Relaxed structures: TiSiC2

In TiSiC2, one C atom in 24 (site 2 of 6) was replaced by N or P. All runs used one cell of 48 atoms, in which the atoms and the lattice relaxed.

TiSiC2 (P3m1), relaxed in r2SCAN:
{"group": "P3m1", "cell": {"a": 3.188, "c": 15.937}, "sites": [["C", "1a", 0, 0, 0.4466], ["C", "1a", 0, 0, 0.8], ["C", "1b", "1/3", "2/3", 0.1346], ["C", "1b", "1/3", "2/3", 0.6233], ["C", "1c", "2/3", "1/3", 0.2901], ["C", "1c", "2/3", "1/3", 0.9555], ["Si", "1a", 0, 0, 0.3281], ["Si", "1c", "2/3", "1/3", 0.1701], ["Si", "1c", "2/3", "1/3", 0.8364], ["Ti", "1a", 0, 0, 0.6693], ["Ti", "1b", "1/3", "2/3", 0.0045], ["Ti", "1b", "1/3", "2/3", 0.4953]]}

N substituting for C (site 2 of 6) in TiSiC2 (P3m1), 1 in 24, spin-polarized, relaxed in r2SCAN:
{"group": "P3m1", "cell": {"a": 6.367, "c": 15.927}, "sites": [["C", "1a", 0, 0, 0.8652], ["C", "1b", "1/3", "2/3", 0.1996], ["C", "1b", "1/3", "2/3", 0.5531], ["C", "1c", "2/3", "1/3", 0.0452], ["C", "1c", "2/3", "1/3", 0.7094], ["C", "3d", 0.1666, 0.3332, 0.0447], ["C", "3d", 0.1667, 0.3334, 0.7097], ["C", "3d", 0.3304, 0.1652, 0.553], ["C", "3d", 0.3329, 0.1665, 0.2007], ["C", "3d", 0.5, 0.0001, 0.8653], ["C", "3d", 0.501, 0.002, 0.3764], ["N", "1a", 0, 0, 0.3765], ["Si", "1b", "1/3", "2/3", 0.6718], ["Si", "1c", "2/3", "1/3", 0.1645], ["Si", "1c", "2/3", "1/3", 0.8298], ["Si", "3d", 0.1667, 0.3333, 0.8299], ["Si", "3d", 0.1669, 0.3338, 0.164], ["Si", "3d", 0.3328, 0.1664, 0.6718], ["Ti", "1a", 0, 0, 0.5024], ["Ti", "1a", 0, 0, 0.9956], ["Ti", "1b", "1/3", "2/3", 0.33], ["Ti", "3d", 0.3304, 0.1652, 0.3315], ["Ti", "3d", 0.5001, 0.0001, 0.9957], ["Ti", "3d", 0.5001, 0.0002, 0.5046]]}

N substituting for C (site 2 of 6) in TiSiC2 (P3m1), 1 in 24, spin-polarized, relaxed in LDA (doubtful):
{"group": "P3m1", "cell": {"a": 6.298, "c": 15.753}, "sites": [["C", "1a", 0, 0, 0.8656], ["C", "1b", "1/3", "2/3", 0.2004], ["C", "1b", "1/3", "2/3", 0.5526], ["C", "1c", "2/3", "1/3", 0.0453], ["C", "1c", "2/3", "1/3", 0.7092], ["C", "3d", 0.1666, 0.3332, 0.0449], ["C", "3d", 0.1667, 0.3333, 0.7097], ["C", "3d", 0.3298, 0.1649, 0.5521], ["C", "3d", 0.3331, 0.1665, 0.2013], ["C", "3d", 0.5001, 0.0001, 0.8656], ["C", "3d", 0.5008, 0.0016, 0.3761], ["N", "1a", 0, 0, 0.375], ["Si", "1b", "1/3", "2/3", 0.6718], ["Si", "1c", "2/3", "1/3", 0.1653], ["Si", "1c", "2/3", "1/3", 0.8302], ["Si", "3d", 0.1666, 0.3333, 0.8305], ["Si", "3d", 0.1669, 0.3338, 0.1648], ["Si", "3d", 0.3328, 0.1664, 0.6716], ["Ti", "1a", 0, 0, 0.5011], ["Ti", "1a", 0, 0, 0.9955], ["Ti", "1b", "1/3", "2/3", 0.3305], ["Ti", "3d", 0.0001, 0.5, 0.5039], ["Ti", "3d", 0.3311, 0.1655, 0.3315], ["Ti", "3d", 0.5001, 0.0002, 0.9956]]}

P substituting for C (site 2 of 6) in TiSiC2 (P3m1), 1 in 24, spin-polarized, relaxed in r2SCAN:
{"group": "P3m1", "cell": {"a": 6.395, "c": 16.186}, "sites": [["C", "1a", 0, 0, 0.8651], ["C", "1b", "1/3", "2/3", 0.1972], ["C", "1b", "1/3", "2/3", 0.5541], ["C", "1c", "2/3", "1/3", 0.0408], ["C", "1c", "2/3", "1/3", 0.7149], ["C", "3d", 0.0007, 0.5003, 0.8657], ["C", "3d", 0.0022, 0.5011, 0.376], ["C", "3d", 0.1667, 0.3334, 0.042], ["C", "3d", 0.1671, 0.3341, 0.7119], ["C", "3d", 0.3336, 0.1668, 0.1937], ["C", "3d", 0.3472, 0.1736, 0.5601], ["P", "1a", 0, 0, 0.3891], ["Si", "1b", "1/3", "2/3", 0.6728], ["Si", "1c", "2/3", "1/3", 0.1584], ["Si", "1c", "2/3", "1/3", 0.8323], ["Si", "3d", 0.1669, 0.3339, 0.8306], ["Si", "3d", 0.1672, 0.3344, 0.1596], ["Si", "3d", 0.3377, 0.1688, 0.6763], ["Ti", "1a", 0, 0, 0.5303], ["Ti", "1a", 0, 0, 0.9939], ["Ti", "1b", "1/3", "2/3", 0.3287], ["Ti", "3d", 0.0004, 0.5002, 0.9938], ["Ti", "3d", 0.3663, 0.1832, 0.3215], ["Ti", "3d", 0.5006, 0.0013, 0.5046]]}

P substituting for C (site 2 of 6) in TiSiC2 (P3m1), 1 in 24, spin-polarized, relaxed in LDA:
{"group": "P3m1", "cell": {"a": 6.318, "c": 16.028}, "sites": [["C", "1a", 0, 0, 0.8653], ["C", "1b", "1/3", "2/3", 0.1976], ["C", "1b", "1/3", "2/3", 0.5532], ["C", "1c", "2/3", "1/3", 0.0409], ["C", "1c", "2/3", "1/3", 0.715], ["C", "3d", 0.0007, 0.5004, 0.866], ["C", "3d", 0.002, 0.501, 0.3755], ["C", "3d", 0.1666, 0.3332, 0.0421], ["C", "3d", 0.1671, 0.3343, 0.7119], ["C", "3d", 0.3338, 0.1669, 0.1942], ["C", "3d", 0.3487, 0.1743, 0.5598], ["P", "1a", 0, 0, 0.3897], ["Si", "1b", "1/3", "2/3", 0.6725], ["Si", "1c", "2/3", "1/3", 0.1588], ["Si", "1c", "2/3", "1/3", 0.8329], ["Si", "3d", 0.1669, 0.3339, 0.831], ["Si", "3d", 0.1673, 0.3347, 0.1602], ["Si", "3d", 0.3374, 0.1687, 0.6763], ["Ti", "1a", 0, 0, 0.5303], ["Ti", "1a", 0, 0, 0.9934], ["Ti", "1b", "1/3", "2/3", 0.3283], ["Ti", "3d", 0.0006, 0.5003, 0.9935], ["Ti", "3d", 0.365, 0.1825, 0.3215], ["Ti", "3d", 0.5007, 0.0015, 0.5036]]}
